Relaxed structures: Li2NbSbO6

In Li2NbSbO6, every Sb atom was replaced by As or Ta. Each began in the structure of Li2NbSbO6, and the atoms and the lattice relaxed within its symmetry.

Li2NbAsO6 (R-3), held on the lattice of Li2NbSbO6, relaxed in PBE (VASP):
{"group": "R-3", "cell": {"a": 5.195, "c": 13.852}, "sites": [["As", "3b", 0, 0, 0.5], ["Li", "6c", 0, 0, 0.2673], ["Nb", "3a", 0, 0, 0], ["O", "18f", 0.0152, 0.4068, 0.2492]]}
